Relaxed structures: ScInSiGeO7

One point defect at a time was put into ScInSiGeO7: Ge interstitial; H interstitial. The perfect cell has 33 atoms. Its lattice was held, and the atoms relaxed.

A neutral Ge interstitial in ScInSiGeO7 (P1), 33-atom cell, relaxed in PBEsol:
34
Lattice="-3.4213 -3.8093 5.1515 5.5001 -5.3943 -0.0025 5.5669 1.5874 5.1518" pbc="T T T"
In 5.802 -3.619 1.52
Ge 3.191 -3.149 1.911
O 2.119 -1.536 1.929
O 1.855 -4.322 2.214
O 4.794 -5.353 2.309
O -0.302 -2.48 3.185
O 6.998 -4.264 3.285
Sc 1.177 -5.838 3.396
Sc 6.269 -6.147 3.649
Ge -1.902 -2.676 3.892
Ge 7.908 -2.917 3.969
Ge 3.317 -2.913 4.233
O 4.988 -2.386 4.45
O 2.518 -6.877 4.631
O 7.279 -1.499 4.81
O 0.345 -4.956 4.909
O 2.17 -1.668 4.879
O 8.799 -3.689 5.285
O 3.166 -4.204 5.422
O 5.336 -5.89 5.451
O 5.035 -0.129 5.543
O -1.441 -3.163 5.647
Si -0.363 -4.298 6.18
Si 4.342 -4.913 6.3
Si 9.47 -4.638 6.381
In 5.754 -1.911 6.424
In 1.476 -1.764 6.808
O 5.15 -3.794 7.153
O 8.357 -5.473 7.261
O 0.748 -3.717 7.254
O 3.344 -5.679 7.398
O 5.861 -6.121 8.195
O 2.842 -2.497 8.382
Sc 2.307 -4.409 8.794

A neutral H interstitial in ScInSiGeO7 (P1), 33-atom cell, relaxed in PBEsol:
34
Lattice="-3.4213 -3.8093 5.1515 5.5001 -5.3943 -0.0025 5.5669 1.5874 5.1518" pbc="T T T"
In 5.724 -3.435 1.639
O 4.882 -5.385 2.236
O 1.999 -1.496 2.17
O 2.125 -4.05 2.999
O 4.53 -2.311 3.12
O 7.008 -4.163 3.316
O -0.321 -2.43 3.31
Sc 1.403 -5.879 3.414
Sc 6.217 -6.03 3.675
Ge 3.102 -2.916 3.924
Ge 7.983 -2.913 4.021
Ge -1.887 -2.765 4.015
O 2.671 -6.815 4.688
O 2.164 -1.689 4.772
O 7.089 -1.565 4.789
H -0.7 -6.052 4.973
O 0.112 -5.421 5.143
O 3.679 -3.884 5.261
O 8.828 -3.551 5.411
O 4.866 -0.372 5.516
O 5.487 -5.841 5.568
O -1.438 -3.311 5.675
Si 4.582 -4.696 6.32
Si 9.497 -4.658 6.371
Si -0.451 -4.411 6.37
In 1.493 -1.681 6.745
In 6.225 -1.629 6.748
O 0.785 -3.67 7.126
O 5.6 -3.639 7.07
O 8.282 -5.363 7.233
O 3.48 -5.352 7.355
O 5.912 -6.062 8.279
O 2.816 -2.488 8.356
Sc 2.153 -4.408 8.673
